Relaxed structures: Ge5Si9

Biaxial strain was applied to Ge5Si9 in the (0001) plane. Positive strain is tensile. Indices refer to the conventional cell of the ordered crystal (R3m). On the cubic axes of the simpler crystal in which Si and Ge aren't told apart, (0001) is of the type {111}. The atoms and the rest of the lattice relaxed, so that the only stress is the imposed one.

Ge5Si9 (R3m), -1.5% biaxial strain in the (0001) plane, relaxed in PBEsol (Quantum ESPRESSO):
{"group": "R3m", "cell": {"a": 3.837, "c": 67.179}, "sites": [["Ge", "3a", 0, 0, 0.2492], ["Ge", "3a", 0, 0, 0.3583], ["Ge", "3a", 0, 0, 0.6783], ["Ge", "3a", 0, 0, 0.8212], ["Ge", "3a", 0, 0, 0.9638], ["Si", "3a", 0, 0, 0.0722], ["Si", "3a", 0, 0, 0.1072], ["Si", "3a", 0, 0, 0.2135], ["Si", "3a", 0, 0, 0.3939], ["Si", "3a", 0, 0, 0.5003], ["Si", "3a", 0, 0, 0.5352], ["Si", "3a", 0, 0, 0.6429], ["Si", "3a", 0, 0, 0.7855], ["Si", "3a", 0, 0, 0.9282]]}

Ge5Si9 (R3m), -3% biaxial strain in the (0001) plane, relaxed in PBEsol (Quantum ESPRESSO):
{"group": "R3m", "cell": {"a": 3.778, "c": 67.684}, "sites": [["Ge", "3a", 0, 0, 0.249], ["Ge", "3a", 0, 0, 0.3586], ["Ge", "3a", 0, 0, 0.6781], ["Ge", "3a", 0, 0, 0.8211], ["Ge", "3a", 0, 0, 0.9636], ["Si", "3a", 0, 0, 0.0724], ["Si", "3a", 0, 0, 0.1072], ["Si", "3a", 0, 0, 0.2136], ["Si", "3a", 0, 0, 0.3939], ["Si", "3a", 0, 0, 0.5004], ["Si", "3a", 0, 0, 0.5351], ["Si", "3a", 0, 0, 0.643], ["Si", "3a", 0, 0, 0.7857], ["Si", "3a", 0, 0, 0.9283]]}

Ge5Si9 (R3m), -4.5% biaxial strain in the (0001) plane, relaxed in PBEsol (Quantum ESPRESSO):
{"group": "R3m", "cell": {"a": 3.72, "c": 68.252}, "sites": [["Ge", "3a", 0, 0, 0.2488], ["Ge", "3a", 0, 0, 0.3588], ["Ge", "3a", 0, 0, 0.6778], ["Ge", "3a", 0, 0, 0.8209], ["Ge", "3a", 0, 0, 0.9633], ["Si", "3a", 0, 0, 0.0727], ["Si", "3a", 0, 0, 0.1071], ["Si", "3a", 0, 0, 0.2138], ["Si", "3a", 0, 0, 0.3937], ["Si", "3a", 0, 0, 0.5006], ["Si", "3a", 0, 0, 0.5349], ["Si", "3a", 0, 0, 0.6431], ["Si", "3a", 0, 0, 0.786], ["Si", "3a", 0, 0, 0.9285]]}

Ge5Si9 (R3m), -4.5% biaxial strain in the (0001) plane, other dimensions held, relaxed in PBEsol (Quantum ESPRESSO):
{"group": "R3m", "cell": {"a": 3.72, "c": 66.765}, "sites": [["Ge", "3a", 0, 0, 0.2489], ["Ge", "3a", 0, 0, 0.3587], ["Ge", "3a", 0, 0, 0.678], ["Ge", "3a", 0, 0, 0.821], ["Ge", "3a", 0, 0, 0.9635], ["Si", "3a", 0, 0, 0.0725], ["Si", "3a", 0, 0, 0.1072], ["Si", "3a", 0, 0, 0.2137], ["Si", "3a", 0, 0, 0.3939], ["Si", "3a", 0, 0, 0.5005], ["Si", "3a", 0, 0, 0.535], ["Si", "3a", 0, 0, 0.643], ["Si", "3a", 0, 0, 0.7858], ["Si", "3a", 0, 0, 0.9283]]}
